Relaxed structures: ScAl2BN4

In ScAl2BN4, every Al atom was replaced by Ga or In. Each began in the structure of ScAl2BN4, and the atoms and the lattice relaxed within its symmetry.

ScAl2BN4 (P3m1), unstable to distortion according to a learned potential, relaxed in r2SCAN:
{"group": "P3m1", "cell": {"a": 3.087, "c": 9.99}, "sites": [["Al", "1a", 0, 0, 0.5113], ["Al", "1b", "1/3", "2/3", 0.7618], ["B", "1a", 0, 0, 0.003], ["N", "1a", 0, 0, 0.1504], ["N", "1a", 0, 0, 0.6996], ["N", "1b", "1/3", "2/3", 0.4474], ["N", "1b", "1/3", "2/3", 0.9518], ["Sc", "1b", "1/3", "2/3", 0.2347]]}

ScGa2BN4 (P3m1), unstable to distortion according to a learned potential, relaxed in r2SCAN:
{"group": "P3m1", "cell": {"a": 3.141, "c": 10.136}, "sites": [["B", "1a", 0, 0, 0.0077], ["Ga", "1a", 0, 0, 0.508], ["Ga", "1b", "1/3", "2/3", 0.7654], ["N", "1a", 0, 0, 0.1518], ["N", "1a", 0, 0, 0.6988], ["N", "1b", "1/3", "2/3", 0.4391], ["N", "1b", "1/3", "2/3", 0.9575], ["Sc", "1b", "1/3", "2/3", 0.2316]]}

ScGa2BN4 (P3m1), held on the lattice of ScAl2BN4, relaxed in r2SCAN:
{"group": "P3m1", "cell": {"a": 3.087, "c": 9.99}, "sites": [["B", "1a", 0, 0, 0.0062], ["Ga", "1a", 0, 0, 0.5083], ["Ga", "1b", "1/3", "2/3", 0.7656], ["N", "1a", 0, 0, 0.1514], ["N", "1a", 0, 0, 0.6987], ["N", "1b", "1/3", "2/3", 0.4396], ["N", "1b", "1/3", "2/3", 0.9575], ["Sc", "1b", "1/3", "2/3", 0.2329]]}
